Cubic Ti2NbAu from first principles

Ti2NbAu was modelled from Ti2NbPd (Fm-3m) by replacing Pd by Au.

Structure relaxed by r2SCAN in our DFT code. Relaxed separately: the hybrid HSE06 (our DFT code).

Computing times, on virtual CPUs of a shared AMD EPYC server
Method | k-points | One run
r2SCAN (our DFT code) | 10×10×10 | 22 s on 1 CPU
OFR2 (VASP) | 10×10×10 | not given
r2SCAN+SOC (our DFT code) | 10×10×10 | 32 s on 1 CPU
HSE06 (our DFT code) | 8×8×8 | 23 s on 4 CPUs
HISS+SOC (our DFT code) | 8×8×8 | 84 s on 12 CPUs
One run is the wall time to compute the 4-atom cell from scratch, at fixed geometry with those k-points, plus any analysis of its bands, orbitals and charges, which differs between methods.

The plasma energy is the unscreened one, from the bands' slopes on the Fermi surface, which was sampled on a fine grid of its own, and not on the k-mesh. It is not the plasmon's energy, which is shifted by transitions between bands. Among metals that have been measured, Drude fits to optical data mostly come within 10% of such values for simple and noble metals. They are up to about 40% lower for transition metals and their compounds, and lower still for strongly correlated ones. Spin-orbit coupling can matter with Au: in tests on metals with 5d elements, it lowered the plasma energy by 5% typically and 17% at most. The resistivity is only the part that phonons cause in a perfect, ordered crystal, by the Boltzmann equation with harmonic phonons and no thermal expansion. ABINIT's is scaled to our DFT code's PBEsol plasma energy. In tests, half of 74 compounds measured 1.1 to 2 times r2SCAN's value, or 1.2 to 2.1 times PBEsol's, in part from their defects. A quarter measured more, carbides often several times as much, and a few about a third less than was computed. Spin-orbit coupling is left out, and can matter with Au: in tests with Ta, W, Re, Ir and Pt, leaving it out put the resistivity 4 to 36% low. HSE06 tends to make a metal's bands too wide and its moments too large, so a GGA is often nearer to measurement.

Method | Formation energy (eV/atom) | Volume per atom (Å³) | Resistivity from phonons at 300 K (mean over directions), in μΩ cm | Drude plasma energy (mean over directions), in eV
r2SCAN | −0.246 | 16.54 | 21.2 | 3.10
HSE06 | −0.181 | 16.40 | n/a | n/a

It has no band gap in r2SCAN, and the states at the Fermi level are mainly Ti d and Nb d. It has none in HSE06 or HISS+SOC either.

At 0 K, r2SCAN finds no imaginary vibration in a supercell of 256 atoms.

{"space_group": "Fm-3m (No. 225)", "abc_angstrom": [6.42, 6.42, 6.42], "angles": [90, 90, 90], "sites": [["Ti", "8c", 0.25, 0.25, 0.25], ["Nb", "4a", 0, 0, 0], ["Au", "4b", 0, 0, 0.5]]}